Relaxed structures: WSi2

One point defect at a time was put into WSi2: Si vacancy; W vacancy; Si-on-W antisite. The perfect cell has 27 atoms. Its lattice was held, and the atoms relaxed.

A neutral Si-on-W antisite in WSi2 (I4/mmm), 27-atom cell, relaxed in PBEsol (VASP):
{"group": "I4/mmm", "cell": {"a": 9.613, "c": 7.819}, "sites": [["Si", "2a", 0, 0, 0], ["Si", "4e", 0, 0, 0.3322], ["Si", "16m", 0.1699, 0.1699, 0.1658], ["Si", "16n", 0, 0.3329, 0.3335], ["W", "8h", 0.1658, 0.1658, 0.5], ["W", "8i", 0, 0.3349, 0]]}
